Relaxed structures: CsRb3Se6

In CsRb3Se6, every Rb atom was replaced by Na or K. Each began in the structure of CsRb3Se6, and the atoms and the lattice relaxed within its symmetry.

CsK3Se6 (Cm), held on the lattice of CsRb3Se6, relaxed in PBEsol (VASP):
{"group": "Cm", "cell": {"a": 11.03, "b": 7.696, "c": 7.81, "beta": 90.71}, "sites": [["Cs", "2a", 0.0805, 0.5, 0.6763], ["K", "2a", 0.0971, 0, 0.9527], ["K", "2a", 0.4026, 0.5, 0.4542], ["K", "2a", 0.4086, 0, 0.1716], ["Se", "2a", 0.2068, 0, 0.492], ["Se", "2a", 0.2955, 0.5, 0.0179], ["Se", "4b", 0.1671, 0.2469, 0.3099], ["Se", "4b", 0.3374, 0.2566, 0.8347]]}
